Relaxed structures: ScGaAlN3

In ScGaAlN3, one Sc atom in 4 was replaced by Mg, Y or Er. All runs used one cell of 24 atoms, in which the atoms and the lattice relaxed.

ScGaAlN3 (Cmc21), relaxed in r2SCAN+D3(BJ)-ATM:
{"group": "Cmc2_1", "cell": {"a": 3.255, "b": 17.293, "c": 5.029}, "sites": [["Al", "4a", 0, 0.4498, 0.5059], ["Ga", "4a", 0, 0.1042, 0.5043], ["N", "4a", 0, 0.098, 0.1164], ["N", "4a", 0, 0.2149, 0.5908], ["N", "4a", 0, 0.447, 0.1298], ["Sc", "4a", 0, 0.2165, 0.0128]]}

ScGaAlN3 (Cmc21), relaxed in r2SCANh:
{"group": "Cmc2_1", "cell": {"a": 3.257, "b": 17.294, "c": 5.032}, "sites": [["Al", "4a", 0, 0.4498, 0.5058], ["Ga", "4a", 0, 0.1041, 0.5042], ["N", "4a", 0, 0.0981, 0.1166], ["N", "4a", 0, 0.2149, 0.591], ["N", "4a", 0, 0.447, 0.1297], ["Sc", "4a", 0, 0.2166, 0.0128]]}

ScGaAlN3 (Cmc21), relaxed in HSE06:
{"group": "Cmc2_1", "cell": {"a": 3.262, "b": 17.298, "c": 5.042}, "sites": [["Al", "4a", 0, 0.4498, 0.5059], ["Ga", "4a", 0, 0.1042, 0.5042], ["N", "4a", 0, 0.0984, 0.1163], ["N", "4a", 0, 0.2153, 0.5919], ["N", "4a", 0, 0.447, 0.1298], ["Sc", "4a", 0, 0.2167, 0.0119]]}

Mg substituting for Sc in ScGaAlN3 (Cmc21), 1 in 4, spin-polarized, relaxed in r2SCAN:
24
Lattice="3.2318 -0.0146 5.0259 3.2393 0.0147 -5.0308 1.618 8.6837 -0.0265" pbc="T T T"
N 4.86 6.981 -3.118
N 3.245 3.731 -2.808
Sc 4.9 4.911 -2.597
Al 3.237 7.815 -2.569
Ga 3.24 1.809 -2.537
N 3.23 7.772 -0.672
N 6.48 7.789 -0.675
N 3.235 1.668 -0.579
N 1.563 4.975 -0.517
N 4.893 4.968 -0.455
Sc 3.219 3.752 -0.226
Al 1.595 0.887 -0.023
Al 4.879 0.894 -0.025
Mg 6.477 3.73 0.035
Ga 1.61 6.855 -0.045
Ga 4.864 6.874 -0.047
N 1.62 0.911 1.872
N 4.851 0.91 1.873
N 3.224 3.694 1.884
N 4.852 6.976 1.904
Sc 4.813 4.895 2.36
Ga 3.235 1.847 2.497
Al 3.24 7.81 2.459
N 3.235 1.743 4.452

Mg substituting for Sc in ScGaAlN3 (Cmc21), 1 in 4, spin-polarized, relaxed in PBEsol (doubtful):
24
Lattice="3.2524 -0.0139 4.9703 3.2566 0.0148 -4.973 1.6284 8.6953 -0.0251" pbc="T T T"
N 4.887 6.989 -3.071
N 3.259 3.747 -2.756
Sc 4.923 4.92 -2.592
Ga 3.257 1.82 -2.52
Al 3.255 7.822 -2.548
N 6.518 7.788 -0.652
N 3.255 1.672 -0.564
N 3.249 7.777 -0.65
N 1.603 4.963 -0.477
N 4.898 4.965 -0.452
Sc 3.247 3.768 -0.227
Ga 1.624 6.852 -0.06
Ga 4.889 6.869 -0.065
Al 1.607 0.89 -0.037
Al 4.904 0.895 -0.037
Mg 6.511 3.76 -0.009
N 1.632 0.921 1.863
N 4.877 0.919 1.864
N 3.25 3.711 1.897
N 4.882 6.976 1.895
Sc 4.843 4.904 2.351
Al 3.259 7.817 2.423
Ga 3.255 1.855 2.463
N 3.254 1.746 4.414

Mg substituting for Sc in ScGaAlN3 (Cmc21), 1 in 4, spin-polarized, relaxed in r2SCAN+D3(BJ)-ATM:
24
Lattice="3.2268 -0.0147 5.0026 3.2357 0.0138 -5.0084 1.6144 8.6694 -0.026" pbc="T T T"
N 4.852 6.967 -3.101
N 3.242 3.725 -2.792
Sc 4.895 4.904 -2.583
Al 3.232 7.802 -2.559
Ga 3.237 1.806 -2.529
N 3.224 7.758 -0.666
N 6.47 7.774 -0.669
N 3.231 1.663 -0.576
N 1.561 4.966 -0.515
N 4.883 4.957 -0.442
Sc 3.211 3.745 -0.23
Ga 4.856 6.863 -0.05
Al 1.593 0.885 -0.025
Al 4.872 0.893 -0.027
Mg 6.469 3.725 0.028
Ga 1.607 6.841 -0.048
N 1.618 0.91 1.865
N 4.844 0.909 1.866
N 3.217 3.688 1.88
N 4.844 6.966 1.898
Sc 4.806 4.888 2.337
Al 3.233 7.797 2.447
Ga 3.231 1.844 2.484
N 3.23 1.741 4.435

Mg substituting for Sc in ScGaAlN3 (Cmc21), 1 in 4, spin-polarized, relaxed in r2SCANh:
24
Lattice="3.1954 -0.0261 5.0296 3.2371 -0.0021 -5.0567 1.5704 8.6499 -0.0277" pbc="T T T"
N 4.799 6.9 -3.139
N 3.244 3.715 -2.784
Al 3.191 7.777 -2.578
Ga 3.245 1.775 -2.533
Sc 4.894 4.872 -2.489
N 3.176 7.725 -0.685
N 6.403 7.743 -0.699
N 3.229 1.659 -0.586
N 1.454 4.999 -0.638
N 4.853 4.902 -0.355
Sc 3.124 3.704 -0.27
Al 1.597 0.87 -0.023
Al 4.858 0.879 -0.034
Ga 1.554 6.859 -0.036
Ga 4.799 6.858 -0.047
Mg 6.44 3.641 0.085
N 3.144 3.675 1.838
N 1.601 0.897 1.866
N 4.827 0.889 1.857
N 4.774 6.955 1.889
Sc 4.776 4.861 2.165
Ga 3.213 1.827 2.486
Al 3.175 7.773 2.464
N 3.219 1.729 4.44

Mg substituting for Sc in ScGaAlN3 (Cmc21), 1 in 4, spin-polarized, relaxed in HSE06:
24
Lattice="3.1996 -0.0255 5.0324 3.244 -0.0034 -5.0611 1.5723 8.6616 -0.0264" pbc="T T T"
N 4.806 6.903 -3.139
N 3.254 3.723 -2.784
Al 3.195 7.787 -2.58
Ga 3.251 1.776 -2.536
Sc 4.904 4.876 -2.481
N 3.18 7.734 -0.684
N 6.411 7.753 -0.7
N 3.234 1.666 -0.586
N 1.458 5.006 -0.647
N 4.862 4.903 -0.351
Sc 3.13 3.708 -0.266
Al 1.6 0.87 -0.026
Al 4.865 0.88 -0.037
Ga 1.555 6.872 -0.036
Ga 4.806 6.867 -0.046
Mg 6.453 3.642 0.087
N 3.149 3.688 1.841
N 1.603 0.898 1.866
N 4.834 0.89 1.857
N 4.78 6.96 1.892
Sc 4.788 4.867 2.158
Ga 3.217 1.831 2.484
Al 3.179 7.784 2.466
N 3.223 1.731 4.442

Y substituting for Sc in ScGaAlN3 (Cmc21), 1 in 4, relaxed in r2SCAN:
24
Lattice="3.2799 0.0137 5.0514 3.2802 -0.0135 -5.0516 1.6402 8.7666 0.0232" pbc="T T T"
N 4.92 7.056 -3.104
N 3.28 3.774 -2.824
Sc 4.922 4.996 -2.566
Ga 3.28 1.809 -2.506
Al 3.284 7.89 -2.541
N 3.28 1.712 -0.56
N 3.294 7.837 -0.645
N 6.547 7.822 -0.643
N 1.689 5.059 -0.453
N 4.872 5.05 -0.448
Y 6.562 3.726 -0.055
Sc 3.279 3.827 -0.09
Al 1.642 0.844 -0.041
Al 4.918 0.839 -0.043
Ga 1.648 6.966 -0.011
Ga 4.913 6.952 -0.001
N 1.624 0.936 1.857
N 4.936 0.937 1.854
N 4.921 7.077 1.957
N 3.28 3.78 2.101
Ga 3.28 1.812 2.465
Sc 4.918 5.011 2.484
Al 3.276 7.903 2.512
N 3.279 1.593 4.403

Y substituting for Sc in ScGaAlN3 (Cmc21), 1 in 4, relaxed in PBEsol:
24
Lattice="3.2783 0.0143 5.0422 3.2786 -0.0138 -5.0424 1.6399 8.7487 0.024" pbc="T T T"
N 4.918 7.032 -3.097
N 3.278 3.776 -2.826
Sc 4.919 4.984 -2.556
Ga 3.278 1.813 -2.504
Al 3.283 7.87 -2.538
N 3.279 1.72 -0.558
N 3.293 7.815 -0.639
N 6.545 7.801 -0.637
N 1.689 5.037 -0.456
N 4.869 5.028 -0.453
Sc 3.277 3.819 -0.08
Al 1.641 0.847 -0.043
Al 4.915 0.842 -0.045
Y 6.559 3.721 -0.05
Ga 1.648 6.946 -0.011
Ga 4.911 6.929 -0.002
N 1.623 0.941 1.857
N 4.933 0.941 1.854
N 4.919 7.053 1.955
N 3.278 3.783 2.095
Ga 3.278 1.817 2.459
Sc 4.916 4.999 2.485
Al 3.275 7.883 2.505
N 3.277 1.599 4.395

Y substituting for Sc in ScGaAlN3 (Cmc21), 1 in 4, relaxed in r2SCAN+D3(BJ)-ATM:
24
Lattice="3.2732 0.014 5.0325 3.2735 -0.014 -5.0327 1.6367 8.7533 0.0238" pbc="T T T"
N 4.909 7.047 -3.091
N 3.274 3.767 -2.808
Sc 4.913 4.99 -2.559
Ga 3.273 1.806 -2.498
Al 3.278 7.879 -2.531
N 3.274 1.708 -0.556
N 3.287 7.825 -0.64
N 6.534 7.81 -0.638
N 4.863 5.043 -0.443
N 1.685 5.052 -0.448
Y 6.549 3.717 -0.056
Sc 3.272 3.82 -0.095
Al 1.638 0.843 -0.042
Al 4.908 0.837 -0.043
Ga 4.903 6.941 -0.002
Ga 1.644 6.956 -0.012
N 4.926 0.936 1.849
N 1.62 0.935 1.851
N 4.91 7.068 1.952
N 3.273 3.773 2.095
Ga 3.273 1.81 2.454
Sc 4.907 5.006 2.471
Al 3.269 7.891 2.503
N 3.272 1.589 4.387

Y substituting for Sc in ScGaAlN3 (Cmc21), 1 in 4, relaxed in r2SCANh:
24
Lattice="3.275 0.0134 5.0354 3.2753 -0.0134 -5.0356 1.6375 8.7539 0.0228" pbc="T T T"
N 4.912 7.047 -3.094
N 3.275 3.767 -2.813
Sc 4.915 4.99 -2.562
Ga 3.275 1.805 -2.499
Al 3.279 7.88 -2.533
N 3.275 1.709 -0.557
N 3.288 7.825 -0.641
N 6.537 7.81 -0.638
N 4.865 5.044 -0.445
N 1.686 5.053 -0.45
Y 6.553 3.719 -0.059
Sc 3.274 3.822 -0.095
Al 1.639 0.842 -0.041
Al 4.911 0.837 -0.042
Ga 4.905 6.943 -0.002
Ga 1.646 6.957 -0.012
N 1.621 0.936 1.853
N 4.928 0.936 1.851
N 4.913 7.067 1.952
N 3.275 3.772 2.096
Ga 3.275 1.808 2.456
Sc 4.911 5.004 2.472
Al 3.271 7.892 2.504
N 3.274 1.589 4.39

Y substituting for Sc in ScGaAlN3 (Cmc21), 1 in 4, relaxed in HSE06:
24
Lattice="3.2806 0.0126 5.0439 3.2808 -0.0124 -5.044 1.6407 8.7546 0.0213" pbc="T T T"
N 4.921 7.042 -3.099
N 3.281 3.772 -2.831
Sc 4.922 4.987 -2.563
Ga 3.28 1.808 -2.504
Al 3.285 7.88 -2.539
N 3.281 1.716 -0.557
N 3.294 7.826 -0.643
N 6.549 7.81 -0.641
N 1.689 5.047 -0.456
N 4.873 5.038 -0.452
Y 6.563 3.725 -0.06
Sc 3.28 3.824 -0.087
Al 1.642 0.844 -0.041
Al 4.919 0.838 -0.042
Ga 4.914 6.941 -0.004
Ga 1.649 6.956 -0.013
N 1.624 0.936 1.857
N 4.936 0.937 1.854
N 4.922 7.061 1.955
N 3.28 3.779 2.097
Ga 3.281 1.809 2.461
Sc 4.921 5.001 2.48
Al 3.277 7.891 2.507
N 3.279 1.595 4.4
